Relaxed structures: ZrPtSi

In ZrPtSi, every Zr atom was replaced by Ti or Hf. Each began in the structure of ZrPtSi, and the atoms and the lattice relaxed within its symmetry.

TiPtSi (Pnma), relaxed in PBE:
{"group": "Pnma", "cell": {"a": 6.374, "b": 3.815, "c": 7.398}, "sites": [["Pt", "4c", 0.1486, 0.75, 0.435], ["Si", "4c", 0.2429, 0.25, 0.624], ["Ti", "4c", 0.0275, 0.75, 0.8255]]}

TiPtSi (Pnma), held on the lattice of ZrPtSi, relaxed in PBE:
{"group": "Pnma", "cell": {"a": 6.65, "b": 3.925, "c": 7.61}, "sites": [["Pt", "4c", 0.1485, 0.75, 0.4338], ["Si", "4c", 0.2395, 0.25, 0.6226], ["Ti", "4c", 0.0259, 0.75, 0.8263]]}
